Relaxed structures: IrAsI

Sheets with different numbers of (0001) layers were taken from layered IrAsI, stacked as in the bulk. Indices refer to the conventional cell of the ordered crystal (P3m1). Each sheet stands free in vacuum, and its atoms and in-plane lattice relaxed.

A sheet of IrAsI (P3m1), 1 layer, relaxed in PBE+D3(BJ) (GPAW):
3
Lattice="3.783 0 0 -1.8915 3.2762 0 0 0 15.7664" pbc="T T F"
As 1.892 1.092 6.469
Ir 0 2.184 7.526
I 0 0 9.352

A sheet of IrAsI (P3m1), 2 layers, relaxed in PBE+D3(BJ) (GPAW) (doubtful):
6
Lattice="3.789 0 0 -1.8945 3.2814 0 0 0 21.0776" pbc="T T F"
As 1.894 1.094 6.416
Ir 0 2.188 7.485
I 0 0 9.258
As 1.894 1.094 11.853
Ir 0 2.188 12.923
I 0 0 14.696

A sheet of IrAsI (P3m1), 3 layers, relaxed in PBE+D3(BJ) (GPAW) (doubtful):
9
Lattice="3.7928 0 0 -1.8964 3.2847 0 0 0 26.3889" pbc="T T F"
As 1.896 1.095 6.394
Ir 0 2.19 7.466
I 0 0 9.241
As 1.896 1.095 11.81
Ir 0 2.19 12.886
I 0 0 14.602
As 1.896 1.095 17.178
Ir 0 2.19 18.249
I 0 0 20.018

A sheet of IrAsI (P3m1), 4 layers, relaxed in PBE+D3(BJ) (GPAW) (doubtful):
12
Lattice="3.7948 0 0 -1.8974 3.2864 0 0 0 31.7002" pbc="T T F"
As 1.897 1.095 6.375
Ir 0 2.191 7.443
I 0 0 9.214
As 1.897 1.095 11.778
Ir 0 2.191 12.856
I 0 0 14.576
As 1.897 1.095 17.143
Ir 0 2.191 18.22
I 0 0 19.938
As 1.897 1.095 22.515
Ir 0 2.191 23.584
I 0 0 25.351
